Ca2LaNbO6 (Pmm2)

Ca2LaNbO6 was derived from Ba2BiNbO6 (Pmm2; itself made from BaTiO3 by substitution) by replacing Ba by Ca, then replacing Bi by La.

PBEsol: plane-wave DFT (Quantum ESPRESSO), gave the structure
MACE-MPA-0: machine-learned potential, relaxed for itself
SCAN: meta-GGA DFT (VASP), at the PBEsol geometry
LDA: plane-wave DFT (VASP), at the PBEsol geometry

Computing times, on virtual CPUs of a shared server
Method | k-points | One run
PBEsol (Quantum ESPRESSO) | 8×4×6 | 8.6 min on 8 CPUs
LDA (VASP) | 8×4×6 | not given
SCAN (VASP) | 8×4×6 | not given
MACE-MPA-0 | n/a | under 1 s on 1 CPU
One run is the wall time to compute the 10-atom cell from scratch, at fixed geometry with those k-points, plus any analysis of its bands, orbitals and charges, which differs between methods.

A machine-learned potential finds that this structure, once disturbed, distorts and gains at least 82 meV per atom.

The crystal is orthorhombic (Pmm2). Its primitive cell in POSCAR format:
Ca2LaNbO6
1.0
3.8873 0 0
0 7.7663 0
0 0 5.6101
O Nb Ca La
6 1 2 1
Direct
0.5 0 0.0173
0 0.2307 0.0309
0 0 0.5904
0.5 0.5 0.9962
0 0.7693 0.0309
0 0.5 0.4126
0 0 0.9103
0.5 0.2824 0.2423
0.5 0.7176 0.2423
0 0.5 0.8066

Ca has 6 O at 2.18 to 2.75 Å; La has 5 O at 2.21 to 2.44 Å; Nb has 5 O at 1.79 to 2.03 Å.

Property | Method and value
Band gap (eV) | SCAN gives 2.63, LDA gives 2.17
Formation energy (eV/atom) | PBEsol gives −2.931, MACE-MPA-0 gives −3.016
Volume per atom (Å³) | PBEsol gives 16.94, MACE-MPA-0 gives 17.60
Harmonic-mean electron mass (m_e) | LDA gives 0.633

At 0 K, MACE-MPA-0 finds it unstable, with imaginary vibration at the zone centre (down to 137i cm⁻¹).